Relaxed structures: Sc2Ge2Se5

Films of Sc2Ge2Se5 with (010) faces were cut to different thicknesses. Each has the bulk's composition, and bare surfaces. Indices refer to the conventional cell of the ordered crystal (Cm). The in-plane lattice was held at the bulk's, and all atoms relaxed.

Sc2Ge2Se5 (Cm), relaxed in PBEsol:
{"group": "Cm", "cell": {"a": 12.179, "b": 5.458, "c": 8.631, "beta": 134.27}, "sites": [["Ge", "2a", 0.2862, 0, 0.1912], ["Ge", "2a", 0.4913, 0, 0.0042], ["Sc", "2a", 0.1049, 0, 0.4096], ["Sc", "2a", 0.4086, 0.5, 0.5998], ["Se", "2a", 0.0006, 0, 0.0004], ["Se", "2a", 0.1086, 0.5, 0.4001], ["Se", "2a", 0.1948, 0, 0.7882], ["Se", "2a", 0.3121, 0.5, 0.2153], ["Se", "2a", 0.3929, 0, 0.5911]]}

The (010) surface of Sc2Ge2Se5 (Cm), 5.5 Å film, relaxed in HSE06:
18
Lattice="8.8295 0.0275 0 -0.1026 8.7984 0 0 0 15.7293" pbc="T T F"
Se 5.962 8.119 6.205
Se 7.734 2.697 6.289
Se 1.056 6.303 6.351
Ge 8.641 8.606 6.475
Ge 6.86 5.117 6.557
Se 2.802 0.838 6.662
Se 4.341 4.394 6.706
Sc 5.298 1.769 6.832
Sc 3.578 7.174 6.899
Sc 8.044 2.789 8.831
Sc 0.832 6.154 8.898
Se 8.705 8.807 9.024
Se 7.165 5.251 9.067
Ge 2.497 0.704 9.173
Ge 4.277 4.193 9.254
Se 5.522 1.917 9.378
Se 3.268 7.083 9.441
Se 1.598 3.706 9.525

The (010) surface of Sc2Ge2Se5 (Cm), 5.5 Å film, relaxed in PBEsol:
18
Lattice="8.7215 0.0001 0 -0.1281 8.6301 0 0 0 15.7293" pbc="T T F"
Se 5.881 7.9 6.215
Se 7.672 2.61 6.305
Se 0.981 6.139 6.394
Ge 8.517 8.466 6.541
Se 2.731 0.821 6.629
Se 4.268 4.301 6.645
Ge 6.801 5.068 6.585
Sc 5.223 1.715 6.8
Sc 3.496 6.994 6.892
Sc 7.921 2.679 8.837
Sc 0.798 6.03 8.929
Ge 2.504 0.753 9.145
Se 7.028 5.136 9.101
Se 8.565 8.616 9.085
Ge 4.22 4.151 9.188
Se 5.406 1.824 9.336
Se 3.247 6.925 9.424
Se 1.585 3.585 9.515

The (010) surface of Sc2Ge2Se5 (Cm), 5.5 Å film, relaxed in r2SCAN:
18
Lattice="8.8391 0.0361 0 -0.0942 8.8135 0 0 0 15.7293" pbc="T T F"
Se 5.987 8.141 6.225
Se 7.754 2.713 6.289
Se 1.068 6.319 6.352
Ge 8.637 8.618 6.478
Ge 6.866 5.119 6.559
Se 2.81 0.848 6.668
Se 4.347 4.407 6.702
Sc 5.304 1.783 6.833
Sc 3.594 7.193 6.898
Sc 8.06 2.805 8.831
Sc 0.838 6.172 8.897
Se 8.719 8.832 9.028
Se 7.182 5.272 9.062
Ge 2.494 0.694 9.171
Ge 4.265 4.193 9.252
Se 5.534 1.93 9.378
Se 3.288 7.101 9.44
Se 1.614 3.716 9.505

The (010) surface of Sc2Ge2Se5 (Cm), 8.2 Å film, relaxed in HSE06:
27
Lattice="8.8295 0.0275 0 -0.1026 8.7984 0 0 0 18.4586" pbc="T T F"
Se 5.857 8.153 5.949
Se 2.665 0.827 6.431
Se 4.425 4.411 6.43
Se 7.7 2.637 6.548
Se 1.082 6.243 6.531
Ge 0.183 8.566 6.547
Sc 5.254 1.747 6.608
Ge 6.845 5.022 6.568
Sc 3.575 7.195 6.626
Se 8.818 0.041 9.229
Ge 2.472 0.919 9.229
Se 5.282 1.864 9.229
Sc 7.925 2.805 9.229
Se 1.622 3.607 9.229
Ge 4.177 4.288 9.229
Se 7.108 5.338 9.229
Sc 0.885 6.162 9.229
Se 3.438 7.159 9.229
Sc 3.575 7.195 11.833
Sc 5.254 1.747 11.851
Se 7.7 2.637 11.911
Ge 6.845 5.022 11.891
Se 1.082 6.243 11.927
Ge 0.183 8.566 11.912
Se 2.665 0.827 12.027
Se 4.425 4.411 12.029
Se 5.857 8.153 12.51

The (010) surface of Sc2Ge2Se5 (Cm), 8.2 Å film, relaxed in PBEsol:
27
Lattice="8.7215 0.0001 0 -0.1281 8.6301 0 0 0 18.4586" pbc="T T F"
Se 5.879 7.905 6.132
Se 2.656 0.807 6.441
Se 4.336 4.319 6.452
Sc 5.197 1.696 6.641
Se 7.638 2.559 6.559
Ge 6.759 4.972 6.598
Se 0.999 6.095 6.556
Ge 0.037 8.424 6.585
Sc 3.495 7.012 6.653
Se 8.669 0.022 9.229
Ge 2.454 0.933 9.229
Se 5.214 1.778 9.229
Sc 7.822 2.72 9.229
Se 1.599 3.523 9.229
Ge 4.149 4.239 9.229
Se 6.968 5.251 9.229
Sc 0.837 6.053 9.229
Se 3.395 6.999 9.229
Sc 5.197 1.696 11.817
Sc 3.495 7.012 11.806
Se 7.638 2.559 11.9
Ge 6.759 4.972 11.861
Se 0.999 6.095 11.902
Ge 0.037 8.424 11.874
Se 2.656 0.807 12.017
Se 4.336 4.319 12.007
Se 5.879 7.905 12.327

The (010) surface of Sc2Ge2Se5 (Cm), 8.2 Å film, relaxed in r2SCAN:
27
Lattice="8.8391 0.0361 0 -0.0942 8.8135 0 0 0 18.4586" pbc="T T F"
Se 5.872 8.178 5.958
Se 2.66 0.838 6.437
Se 4.429 4.428 6.428
Se 7.713 2.656 6.546
Se 1.096 6.249 6.529
Ge 0.208 8.569 6.547
Sc 5.263 1.76 6.607
Ge 6.849 5.031 6.574
Sc 3.59 7.212 6.628
Se 8.827 0.049 9.229
Ge 2.469 0.925 9.229
Se 5.287 1.87 9.229
Sc 7.936 2.82 9.229
Se 1.63 3.607 9.229
Ge 4.165 4.291 9.229
Se 7.122 5.363 9.229
Sc 0.89 6.172 9.229
Se 3.457 7.173 9.229
Sc 3.59 7.212 11.831
Sc 5.263 1.76 11.852
Se 7.713 2.656 11.912
Ge 6.849 5.031 11.885
Se 1.096 6.249 11.929
Ge 0.208 8.569 11.911
Se 2.66 0.838 12.022
Se 4.429 4.428 12.031
Se 5.872 8.178 12.501

The (010) surface of Sc2Ge2Se5 (Cm), 10.9 Å film, relaxed in HSE06:
36
Lattice="8.8295 0.0275 0 -0.1026 8.7984 0 0 0 21.1879" pbc="T T F"
Se 5.973 8.095 6.126
Se 7.742 2.637 6.37
Se 1.066 6.278 6.402
Ge 8.684 8.569 6.387
Se 2.81 0.8 6.46
Se 4.393 4.393 6.509
Ge 6.931 5.061 6.47
Sc 5.307 1.735 6.727
Sc 3.592 7.142 6.767
Se 8.803 0.04 8.928
Ge 2.45 0.833 8.993
Sc 7.996 2.803 8.988
Se 7.14 5.293 8.989
Sc 0.832 6.166 9.02
Ge 4.21 4.275 9.077
Se 1.652 3.648 9.206
Se 5.359 1.92 9.304
Se 3.345 7.136 9.335
Se 7.811 2.75 11.853
Se 0.893 6.305 11.884
Se 6.015 8.061 11.982
Ge 8.573 8.688 12.111
Se 2.777 0.88 12.199
Sc 5.298 1.78 12.168
Ge 6.813 5.246 12.195
Sc 3.53 7.189 12.2
Se 4.337 4.426 12.26
Sc 8.058 2.756 14.421
Sc 0.841 6.121 14.461
Ge 2.567 0.648 14.718
Se 7.174 5.213 14.728
Se -0.073 8.779 14.679
Se 5.532 1.892 14.786
Ge 4.32 4.156 14.801
Se 3.276 7.023 14.818
Se 1.61 3.682 15.061

The (010) surface of Sc2Ge2Se5 (Cm), 10.9 Å film, relaxed in PBEsol:
36
Lattice="8.7215 0.0001 0 -0.1281 8.6301 0 0 0 21.1879" pbc="T T F"
Se 5.898 7.875 6.196
Se 7.672 2.56 6.414
Se 2.74 0.787 6.485
Se 4.314 4.295 6.516
Ge 6.845 5.016 6.547
Se 0.989 6.119 6.465
Ge 8.554 8.432 6.499
Sc 5.235 1.685 6.751
Sc 3.498 6.965 6.8
Se 8.682 0.01 9.045
Ge 2.441 0.872 9.041
Sc 7.881 2.698 9.023
Ge 4.192 4.225 9.097
Se 7 5.187 9.077
Sc 0.803 6.039 9.073
Se 5.275 1.813 9.313
Se 1.633 3.537 9.265
Se 3.32 6.969 9.353
Se 7.744 2.654 11.835
Se 0.851 6.128 11.875
Se 5.93 7.852 11.923
Se 2.703 0.872 12.111
Sc 5.228 1.724 12.115
Se 4.257 4.325 12.143
Ge 6.738 5.187 12.147
Ge 8.489 8.54 12.091
Sc 3.456 7.013 12.165
Sc 7.923 2.65 14.388
Sc 0.81 6 14.437
Ge 2.548 0.7 14.641
Se 5.414 1.804 14.723
Ge 4.258 4.117 14.689
Se 7.037 5.102 14.703
Se -0.111 8.61 14.672
Se 3.247 6.875 14.774
Se 1.601 3.56 14.992

The (010) surface of Sc2Ge2Se5 (Cm), 10.9 Å film, relaxed in r2SCAN:
36
Lattice="8.8391 0.0361 0 -0.0942 8.8135 0 0 0 21.1879" pbc="T T F"
Se 5.999 8.116 6.15
Se 7.763 2.652 6.368
Se 1.077 6.288 6.401
Ge 8.676 8.574 6.385
Se 2.818 0.809 6.457
Se 4.399 4.405 6.5
Ge 6.939 5.062 6.467
Sc 5.316 1.751 6.728
Sc 3.604 7.158 6.766
Se 8.808 0.05 8.925
Ge 2.443 0.831 8.979
Sc 8.011 2.823 8.99
Se 7.158 5.318 8.979
Sc 0.839 6.181 9.021
Ge 4.204 4.28 9.068
Se 1.665 3.655 9.212
Se 5.37 1.933 9.303
Se 3.366 7.157 9.331
Se 7.833 2.768 11.856
Se 0.904 6.322 11.885
Se 6.037 8.079 11.976
Ge 8.576 8.705 12.12
Se 2.785 0.893 12.209
Sc 5.305 1.792 12.167
Ge 6.816 5.256 12.209
Sc 3.544 7.211 12.198
Se 4.342 4.439 12.263
Sc 8.07 2.769 14.422
Sc 0.85 6.14 14.46
Ge 2.567 0.637 14.721
Se 7.191 5.234 14.731
Se -0.068 8.794 14.688
Se 5.543 1.9 14.787
Ge 4.304 4.149 14.803
Se 3.296 7.04 14.819
Se 1.627 3.692 15.038
